Crystal record: Ba2PtZn (Amm2)

This crystal was modelled from Sr2PtZn (Amm2) by replacing Sr by Ba.

Method
r2SCAN: meta-GGA DFT, gave the structure
HSE06: hybrid DFT, relaxed for itself

Computing times, on virtual CPUs of a shared AMD EPYC server
Method | k-points | One run
r2SCAN | 9×9×9 | 2.5 min on 1 CPU
r2SCAN+SOC | 9×9×9 | 3.6 min on 4 CPUs
HSE06 | 7×7×7 | 2.1 min on 4 CPUs
One run is the wall time to compute the 4-atom cell from scratch, at fixed geometry with those k-points, plus any analysis of its bands, orbitals and charges, which differs between methods.

The plasma energy is the unscreened one, from the bands' slopes on the Fermi surface, which was sampled on a fine grid of its own, and not on the k-mesh. It is not the plasmon's energy, which is shifted by transitions between bands. Among metals that have been measured, Drude fits to optical data mostly come within 10% of such values for simple and noble metals. They are up to about 40% lower for transition metals and their compounds, and lower still for strongly correlated ones. The mean over directions is a root mean square. Spin-orbit coupling can matter with Pt: in tests on metals with 5d elements, it lowered the plasma energy by 5% typically and 17% at most. The resistivity is only the part that phonons cause in a perfect, ordered crystal, by the Boltzmann equation with harmonic phonons and no thermal expansion. In tests, half of 74 compounds measured 1.1 to 2 times r2SCAN's value, or 1.2 to 2.1 times PBEsol's, in part from their defects. A quarter measured more, carbides often several times as much, and a few about a third less than was computed. Spin-orbit coupling is left out, and can matter with Pt: in tests with Ta, W, Re, Ir and Pt, leaving it out put the resistivity 4 to 36% low. The mean over directions is the inverse of the mean conductivity, and is near a polycrystal's value. HSE06 tends to make a metal's bands too wide and its moments too large, so a GGA is often nearer to measurement.

Structure
data_Ba2PtZn
_symmetry_space_group_name_H-M 'Amm2'
_symmetry_Int_Tables_number 38
_cell_length_a 4.573
_cell_length_b 4.657
_cell_length_c 12.392
_cell_angle_alpha 90
_cell_angle_beta 90
_cell_angle_gamma 90
loop_
_atom_site_label
_atom_site_fract_x
_atom_site_fract_y
_atom_site_fract_z
Zn1 0.5 0 0.4081
Ba1 0 0 0.9943
Ba2 0.5 0 0.7183
Pt1 0 0 0.3095

Properties
Formation energy (eV/atom): r2SCAN gives −0.575, HSE06 gives −0.555
Volume per atom (Å³): r2SCAN gives 32.99, HSE06 gives 34.69
Resistivity from phonons at 300 K (mean over directions), in μΩ cm: r2SCAN gives 57.6
Drude plasma energy (mean over directions), in eV: r2SCAN gives 3.05

It has no band gap in r2SCAN. It has none in HSE06 either.

Stability
At 0 K, r2SCAN finds no imaginary vibration in a supercell of 108 atoms.